Relaxed structures: SbNS2F6

Hydrostatic pressure was applied to SbNS2F6. The atoms and the lattice relaxed at each pressure.

SbNS2F6 (C2/m), relaxed in HSE06+D3 (VASP) (doubtful: two programs disagree under rev-vdW-DF2):
{"group": "C2/m", "cell": {"a": 9.713, "b": 6.791, "c": 5.35, "beta": 90.52}, "sites": [["F", "4i", 0.1128, 0, 0.7131], ["F", "8j", 0.1134, 0.1973, 0.1464], ["N", "2d", 0, 0.5, 0.5], ["S", "4i", 0.1384, 0.5, 0.6151], ["Sb", "2a", 0, 0, 0]]}

SbNS2F6 (C2/m), relaxed in rev-vdW-DF2 (Quantum ESPRESSO) (doubtful: two programs disagree under rev-vdW-DF2):
{"group": "C2/m", "cell": {"a": 9.662, "b": 6.552, "c": 5.334, "beta": 90.84}, "sites": [["F", "4i", 0.1106, 0, 0.7029], ["F", "8j", 0.1183, 0.2076, 0.144], ["N", "2d", 0, 0.5, 0.5], ["S", "4i", 0.1401, 0.5, 0.6265], ["Sb", "2a", 0, 0, 0]]}

SbNS2F6 (C2/m), relaxed in r2SCAN+D3(BJ) (VASP) (doubtful: two programs disagree under rev-vdW-DF2):
{"group": "C2/m", "cell": {"a": 9.549, "b": 6.425, "c": 5.235, "beta": 90.38}, "sites": [["F", "4i", 0.1099, 0, 0.7], ["F", "8j", 0.1179, 0.2084, 0.1423], ["N", "2d", 0, 0.5, 0.5], ["S", "4i", 0.1391, 0.5, 0.6277], ["Sb", "2a", 0, 0, 0]]}

SbNS2F6 (C2/m), relaxed in LDA (SIESTA):
{"group": "C2/m", "cell": {"a": 9.27, "b": 6.131, "c": 5.066, "beta": 90.28}, "sites": [["F", "4i", 0.1119, 0, 0.681], ["F", "8j", 0.1266, 0.2203, 0.1424], ["N", "2d", 0, 0.5, 0.5], ["S", "4i", 0.1433, 0.5, 0.6438], ["Sb", "2a", 0, 0, 0]]}

SbNS2F6 (C2/m), at 1 GPa, relaxed in HSE06+D3 (VASP) (doubtful: two programs disagree under rev-vdW-DF2):
{"group": "C2/m", "cell": {"a": 9.57, "b": 6.537, "c": 5.262, "beta": 90.38}, "sites": [["F", "4i", 0.111, 0, 0.7037], ["F", "8j", 0.1168, 0.2047, 0.1432], ["N", "2d", 0, 0.5, 0.5], ["S", "4i", 0.139, 0.5, 0.6215], ["Sb", "2a", 0, 0, 0]]}

SbNS2F6 (C2/m), at 1 GPa, relaxed in rev-vdW-DF2 (Quantum ESPRESSO) (doubtful: two programs disagree under rev-vdW-DF2):
{"group": "C2/m", "cell": {"a": 9.539, "b": 6.347, "c": 5.261, "beta": 90.55}, "sites": [["F", "4i", 0.1099, 0, 0.6953], ["F", "8j", 0.1209, 0.214, 0.1414], ["N", "2d", 0, 0.5, 0.5], ["S", "4i", 0.141, 0.5, 0.6299], ["Sb", "2a", 0, 0, 0]]}

SbNS2F6 (C2/m), at 1 GPa, relaxed in r2SCAN+D3(BJ) (VASP) (doubtful: two programs disagree under rev-vdW-DF2):
{"group": "C2/m", "cell": {"a": 9.446, "b": 6.263, "c": 5.18, "beta": 90.22}, "sites": [["F", "4i", 0.1092, 0, 0.6941], ["F", "8j", 0.1201, 0.2135, 0.1403], ["N", "2d", 0, 0.5, 0.5], ["S", "4i", 0.14, 0.5, 0.6299], ["Sb", "2a", 0, 0, 0]]}

SbNS2F6 (C2/m), at 1 GPa, relaxed in LDA (SIESTA):
{"group": "C2/m", "cell": {"a": 9.213, "b": 5.995, "c": 5.051, "beta": 90.23}, "sites": [["F", "4i", 0.1116, 0, 0.6788], ["F", "8j", 0.1278, 0.225, 0.1411], ["N", "2d", 0, 0.5, 0.5], ["S", "4i", 0.144, 0.5, 0.6439], ["Sb", "2a", 0, 0, 0]]}

SbNS2F6 (C2/m), at 2 GPa, relaxed in HSE06+D3 (VASP) (doubtful: two programs disagree under rev-vdW-DF2):
{"group": "C2/m", "cell": {"a": 9.458, "b": 6.374, "c": 5.204, "beta": 90.2}, "sites": [["F", "4i", 0.1104, 0, 0.6976], ["F", "8j", 0.1191, 0.2097, 0.1413], ["N", "2d", 0, 0.5, 0.5], ["S", "4i", 0.1395, 0.5, 0.626], ["Sb", "2a", 0, 0, 0]]}

SbNS2F6 (C2/m), at 2 GPa, relaxed in rev-vdW-DF2 (Quantum ESPRESSO) (doubtful: two programs disagree under rev-vdW-DF2):
{"group": "C2/m", "cell": {"a": 9.448, "b": 6.189, "c": 5.222, "beta": 90.48}, "sites": [["F", "4i", 0.1093, 0, 0.6911], ["F", "8j", 0.1227, 0.2191, 0.1397], ["N", "2d", 0, 0.5, 0.5], ["S", "4i", 0.142, 0.5, 0.6311], ["Sb", "2a", 0, 0, 0]]}

SbNS2F6 (C2/m), at 2 GPa, relaxed in r2SCAN+D3(BJ) (VASP) (doubtful: two programs disagree under rev-vdW-DF2):
{"group": "C2/m", "cell": {"a": 9.363, "b": 6.127, "c": 5.15, "beta": 90.19}, "sites": [["F", "4i", 0.1086, 0, 0.6907], ["F", "8j", 0.1217, 0.218, 0.1388], ["N", "2d", 0, 0.5, 0.5], ["S", "4i", 0.141, 0.5, 0.6307], ["Sb", "2a", 0, 0, 0]]}

SbNS2F6 (C2/m), at 2 GPa, relaxed in LDA (SIESTA):
{"group": "C2/m", "cell": {"a": 9.166, "b": 5.905, "c": 5.026, "beta": 90.16}, "sites": [["F", "4i", 0.1115, 0, 0.6763], ["F", "8j", 0.1286, 0.2283, 0.1402], ["N", "2d", 0, 0.5, 0.5], ["S", "4i", 0.1446, 0.5, 0.6444], ["Sb", "2a", 0, 0, 0]]}

SbNS2F6 (C2/m), at 4 GPa, relaxed in HSE06+D3 (VASP) (doubtful: two programs disagree under rev-vdW-DF2):
{"group": "C2/m", "cell": {"a": 9.302, "b": 6.092, "c": 5.16, "beta": 90.31}, "sites": [["F", "4i", 0.1092, 0, 0.6923], ["F", "8j", 0.1222, 0.2189, 0.1388], ["N", "2d", 0, 0.5, 0.5], ["S", "4i", 0.1415, 0.5, 0.6276], ["Sb", "2a", 0, 0, 0]]}

SbNS2F6 (C2/m), at 4 GPa, relaxed in rev-vdW-DF2 (Quantum ESPRESSO) (doubtful: two programs disagree under rev-vdW-DF2):
{"group": "C2/m", "cell": {"a": 9.309, "b": 5.974, "c": 5.162, "beta": 90.39}, "sites": [["F", "4i", 0.109, 0, 0.6856], ["F", "8j", 0.1251, 0.2266, 0.1381], ["N", "2d", 0, 0.5, 0.5], ["S", "4i", 0.1435, 0.5, 0.6336], ["Sb", "2a", 0, 0, 0]]}

SbNS2F6 (C2/m), at 4 GPa, relaxed in r2SCAN+D3(BJ) (VASP) (doubtful: two programs disagree under rev-vdW-DF2):
{"group": "C2/m", "cell": {"a": 9.234, "b": 5.922, "c": 5.112, "beta": 90.21}, "sites": [["F", "4i", 0.1081, 0, 0.6864], ["F", "8j", 0.1241, 0.2252, 0.1369], ["N", "2d", 0, 0.5, 0.5], ["S", "4i", 0.1427, 0.5, 0.6318], ["Sb", "2a", 0, 0, 0]]}

SbNS2F6 (C2/m), at 4 GPa, relaxed in LDA (SIESTA):
{"group": "C2/m", "cell": {"a": 9.079, "b": 5.724, "c": 5.017, "beta": 90.27}, "sites": [["F", "4i", 0.1108, 0, 0.6743], ["F", "8j", 0.1302, 0.2353, 0.1384], ["N", "2d", 0, 0.5, 0.5], ["S", "4i", 0.1467, 0.5, 0.6419], ["Sb", "2a", 0, 0, 0]]}
